BaSrY2O5 (Cm)

This crystal was built from Ba2Y2O5 (C2/m) by replacing 50% of the Ba by Sr in an ordered pattern.

Structure relaxed by r2SCAN in the program VASP. Also run on that structure: the hybrid HSE06 (Quantum ESPRESSO). Relaxed separately: PBEsol (Quantum ESPRESSO).

Computing times, on virtual CPUs of a shared Intel Xeon server
Method | k-points | One run
r2SCAN (VASP) | 6×6×4 | not given
PBEsol (Quantum ESPRESSO) | 6×6×4 | 3 min on 6 CPUs
HLE17 (VASP) | 6×6×4 | not given
HSE06 (Quantum ESPRESSO) | 3×3×2 | 6.7 min on 16 CPUs
DD-RSH-CAM (VASP) | 3×3×2 | not given
HSE06+BSE (VASP) | 6×6×4 | not given
One run is the wall time to compute the 9-atom cell from scratch, at fixed geometry with those k-points, plus any analysis of its bands, orbitals and charges, which differs between methods. One run of DD-RSH-CAM (VASP) leaves out the run for its permittivity. The time of a method with +BSE in its name includes its semilocal bands and screening, but not the run whose gap it borrows.

The crystal is monoclinic (Cm). Its primitive cell in POSCAR format:
BaSrY2O5
1.0
6.1204 -2.1294 -0.0475
6.1204 2.1294 -0.0475
-3.9405 0 5.8239
O Y Sr Ba
5 2 1 1
Direct
0.9899 0.9899 0.9914
0.1243 0.1243 0.7431
0.8869 0.8869 0.2727
0.3429 0.3429 0.6232
0.6496 0.6496 0.3729
0.1093 0.1093 0.4133
0.8857 0.8857 0.5904
0.3771 0.3771 0.015
0.6344 0.6344 0.978

Ba has 7 O at 2.57 to 2.98 Å; Sr has 7 O at 2.54 to 2.82 Å; Y has 6 O at 2.22 to 2.48 Å.

At 0 K, PBEsol finds no imaginary vibration at the zone centre. Its r2SCAN energy of mixing from Ba2Y2O5 and Sr2Y2O5 in the C2/m structure is +7 meV/atom.

Property | r2SCAN | HSE06 | PBEsol
Band gap (eV) | 3.68 | 4.66 | 3.19
Formation energy (eV/atom) | −3.436 | n/a | −3.207
Volume per atom (Å³) | 16.78 | n/a | 16.45
Bulk modulus (GPa) | 111 | n/a | 111
Harmonic-mean electron mass (m_e) | 0.739 | n/a | n/a
Shear modulus (GPa) | 47 | n/a | 46

In r2SCAN the gap is indirect; the valence edge is mainly O p; the conduction edge is mainly Y d and Sr d. The hybrid DD-RSH-CAM in the program VASP disagrees on the band gap, giving 6.07 eV. Excitons were added by the Bethe-Salpeter equation (HSE06+BSE, in VASP), on PBEsol bands moved rigidly to the gap of HSE06. In tests, such excitons' binding energies lay up to 35% above those of published calculations. The ions are held still. In a polar crystal their screening weakens the real binding, at times severalfold if it is well under 1 eV. The equation's k-mesh and limited bands can put its refractive index 5% off, or 10% near the absorption edge. HSE06's gap is often 1 to 3 eV too narrow in a wide-gap crystal, and about 1 eV in a thin film, which puts the excitons too low by as much, and an index up to 15% too high. In HSE06+BSE, the lowest direct exciton's binding energy is 0.51 eV and the mean refractive index at 589 nm is 2.07. The binding energy counts from the smallest direct gap, and that exciton is dark or weak.